Relaxed structures: Sr2HfZrO6

In Sr2HfZrO6, every Sr atom was replaced by Mg, Ca, Sn or Pb. Each began in the structure of Sr2HfZrO6, and the atoms and the lattice relaxed within its symmetry.

Ca2HfZrO6 (Fm-3m), held on the lattice of Sr2HfZrO6, relaxed in PBEsol (VASP):
{"group": "Fm-3m", "cell": {"a": 8.23}, "sites": [["Ca", "8c", 0.25, 0.25, 0.25], ["Hf", "4a", 0, 0, 0], ["O", "24e", 0, 0, 0.2489], ["Zr", "4b", 0, 0, 0.5]]}
